Relaxed structures: CdZnSe2

Films of CdZnSe2 with (11-20) faces were cut to different thicknesses. Each has the bulk's composition, and bare surfaces. The in-plane lattice was held at the bulk's, and all atoms relaxed.

CdZnSe2 (P3m1), relaxed in vdW-DF2 (SIESTA):
{"group": "P3m1", "cell": {"a": 4.353, "c": 7.198}, "sites": [["Cd", "1b", "1/3", "2/3", 0.5048], ["Se", "1a", 0, 0, 0.3582], ["Se", "1b", "1/3", "2/3", 0.8887], ["Zn", "1a", 0, 0, 0.0003]]}

The (11-20) surface of CdZnSe2 (P3m1), 4.1 Å film, relaxed in r2SCAN (VASP):
8
Lattice="6.8898 0 0 0 7.195 0 0 0 15.0646" pbc="T T F"
Se 4.553 3.568 6.18
Se 0.877 1.224 6.462
Zn 6.72 3.27 7.138
Cd 3.339 1.532 7.231
Cd 3.339 5.129 7.833
Zn 6.72 6.867 7.926
Se 0.877 4.822 8.603
Se 4.553 7.165 8.885

The (11-20) surface of CdZnSe2 (P3m1), 4.1 Å film, relaxed in vdW-DF2 (SIESTA):
8
Lattice="7.1986 0 0 0 7.5383 0 0 0 15.0646" pbc="T T F"
Se 4.744 3.737 6.125
Se 0.918 1.289 6.365
Zn 7.035 3.436 7.131
Cd 3.486 1.59 7.201
Cd 3.486 5.359 7.864
Zn 7.035 7.205 7.933
Se 0.918 5.058 8.7
Se 4.744 7.506 8.94

The (11-20) surface of CdZnSe2 (P3m1), 6.2 Å film, relaxed in r2SCAN (VASP):
12
Lattice="6.8898 0 0 0 7.195 0 0 0 17.1292" pbc="T T F"
Se 4.501 3.763 6.243
Se 0.775 1.089 6.442
Cd 3.279 1.572 6.811
Zn 6.69 3.202 6.976
Zn 0.122 0.039 8.565
Se 4.5 0.021 8.565
Cd 3.603 4.708 8.565
Se 0.859 4.758 8.565
Zn 6.69 3.202 10.153
Cd 3.279 1.572 10.318
Se 0.775 1.089 10.687
Se 4.501 3.763 10.886

The (11-20) surface of CdZnSe2 (P3m1), 6.2 Å film, relaxed in PBEsol (GPAW):
12
Lattice="6.8273 0 0 0 7.1372 0 0 0 17.1292" pbc="T T F"
Se 4.45 3.737 6.258
Se 0.773 1.074 6.447
Cd 3.246 1.571 6.856
Zn 6.63 3.174 7.002
Zn 0.128 0.042 8.565
Se 4.459 0.006 8.565
Se 0.863 4.733 8.565
Cd 3.568 4.657 8.565
Zn 6.63 3.174 10.127
Cd 3.246 1.571 10.273
Se 0.773 1.074 10.682
Se 4.45 3.737 10.871

The (11-20) surface of CdZnSe2 (P3m1), 6.2 Å film, relaxed in vdW-DF2 (SIESTA):
12
Lattice="7.1986 0 0 0 7.5383 0 0 0 17.1292" pbc="T T F"
Se 4.674 3.951 6.136
Se 0.807 1.127 6.315
Cd 3.436 1.624 6.686
Zn 7.005 3.377 6.845
Zn 0.147 0.041 8.565
Se 4.683 0.031 8.565
Cd 3.767 4.945 8.565
Se 0.909 4.977 8.565
Zn 7.005 3.377 10.285
Cd 3.436 1.624 10.444
Se 0.807 1.127 10.814
Se 4.674 3.951 10.994

The (11-20) surface of CdZnSe2 (P3m1), 8.3 Å film, relaxed in r2SCAN (VASP):
16
Lattice="6.8898 0 0 0 7.195 0 0 0 19.1939" pbc="T T F"
Se 4.496 3.71 6.131
Se 0.77 1.129 6.485
Cd 3.263 1.598 6.943
Zn 6.632 3.212 7.046
Cd 3.52 4.765 8.327
Zn 0.09 7.185 8.516
Se 4.486 0.014 8.629
Se 0.831 4.768 8.578
Se 0.831 1.171 10.616
Se 4.486 3.612 10.565
Zn 0.09 3.587 10.678
Cd 3.52 1.168 10.867
Zn 6.632 6.809 12.148
Cd 3.263 5.195 12.251
Se 0.77 4.727 12.709
Se 4.496 0.112 13.063

The (11-20) surface of CdZnSe2 (P3m1), 8.3 Å film, relaxed in vdW-DF2 (SIESTA):
16
Lattice="7.1986 0 0 0 7.5383 0 0 0 19.1939" pbc="T T F"
Se 4.676 3.892 5.988
Se 0.798 1.171 6.286
Cd 3.415 1.636 6.752
Zn 6.961 3.387 6.878
Cd 3.684 4.988 8.289
Zn 0.091 0.011 8.44
Se 0.879 5 8.537
Se 4.662 0.016 8.564
Se 4.662 3.785 10.63
Se 0.879 1.231 10.657
Zn 0.091 3.78 10.754
Cd 3.684 1.219 10.905
Zn 6.961 7.157 12.316
Cd 3.415 5.406 12.442
Se 0.798 4.94 12.908
Se 4.676 0.123 13.206
